Relaxed structures: Ga2AlAs3

One point defect at a time was put into Ga2AlAs3: Ga vacancy; Al-on-Ga antisite; Ga interstitial. The perfect cell has 30 atoms. Its lattice was held, and the atoms relaxed.

A neutral Ga vacancy in Ga2AlAs3 (Imm2), 30-atom cell, relaxed in PBE (GPAW):
29
Lattice="6.1068 -2.8748 6.1139 6.1068 2.8748 -6.1139 0 5.7496 8.1519" pbc="T T T"
Al 6.043 2.936 -2.038
Ga 4.069 0.013 -0.011
As 2.018 1.445 -0.018
As 10.18 1.404 0.023
As 6.109 1.465 -0.015
As 4.074 4.458 1.835
Ga 2.088 2.93 2.018
Al 6.058 2.929 2.015
As 8.144 4.297 2.045
Al 6.106 8.571 2.005
Ga 10.179 2.818 2.112
Ga 4.073 5.713 4.004
Ga 4.072 -0.011 4.086
Ga 8.208 0.064 4.068
As 2.036 1.441 4.067
As 6.098 1.46 4.057
Ga 8.146 5.707 4.125
As 6.092 7.202 4.098
As 10.179 1.581 4.283
Ga 2.007 2.885 6.116
Al 6.145 2.863 6.115
As 8.255 4.188 6.122
As 12.111 4.213 6.128
As 4.093 4.31 6.098
Ga 8.133 5.693 8.113
As 6.099 1.436 8.16
Al 6.097 2.825 10.236
As 4.078 4.292 10.189
As 8.143 4.299 10.206

A neutral Al-on-Ga antisite in Ga2AlAs3 (Imm2), 30-atom cell, relaxed in PBE (GPAW):
30
Lattice="6.1068 -2.8748 6.1139 6.1068 2.8748 -6.1139 0 5.7496 8.1519" pbc="T T T"
Al 6.104 2.873 -2.039
Ga 4.072 0.001 -0.001
Ga 8.141 0 -0.001
As 2.025 1.431 -0.001
As 10.188 1.431 0.002
As 6.107 1.452 -0.001
Ga 2.036 2.876 2.037
Al 6.104 2.872 2.037
Ga 10.179 2.875 2.04
As 4.08 4.313 2.027
As 8.132 4.306 2.039
Al 6.107 8.618 2.036
Ga 4.072 0.001 4.077
Ga 8.143 0.002 4.076
As 2.026 1.432 4.075
As 10.187 1.439 4.087
As 6.107 1.453 4.076
Ga 4.072 5.749 4.074
Ga 8.142 5.75 4.078
As 6.107 7.201 4.076
Ga 2.035 2.875 6.114
Al 6.109 2.873 6.114
Al 10.179 2.876 6.114
As 4.08 4.305 6.113
As 8.143 4.299 6.115
As 12.204 4.319 6.114
As 6.107 1.453 8.152
Al 6.107 2.87 10.193
As 4.081 4.306 10.19
As 8.133 4.306 10.191

A neutral Ga interstitial in Ga2AlAs3 (Imm2), 30-atom cell, relaxed in PBE (GPAW):
31
Lattice="6.1068 -2.8748 6.1139 6.1068 2.8748 -6.1139 0 5.7496 8.1519" pbc="T T T"
Al 6.107 2.774 -2.062
Ga 3.892 0.015 -0.011
Ga 8.322 0.015 -0.011
As 1.905 1.425 0.005
As 6.107 1.387 -0.017
As 10.308 1.425 0.005
As 6.107 7.051 0.074
Al 6.107 2.803 2.008
As 4.078 4.196 2.03
As 8.136 4.196 2.03
Ga 2.035 2.782 2.082
Ga 10.179 2.782 2.082
Al 6.107 8.496 2.069
As 6.107 1.346 3.993
Ga 4.07 -0.076 4.051
Ga 8.144 -0.076 4.051
As 2.02 1.321 4.082
As 10.194 1.321 4.082
Ga 4.087 5.634 4.057
Ga 8.127 5.634 4.057
As 6.107 7.089 4.085
Al 6.107 2.699 6.036
Ga 2.037 2.746 6.116
Ga 10.177 2.746 6.116
As 4.058 4.198 6.093
As 8.155 4.198 6.093
As 6.107 1.334 8.18
Ga 6.107 4.298 8.161
As 4.053 4.205 10.2
As 8.161 4.205 10.2
Al 6.107 2.712 10.302
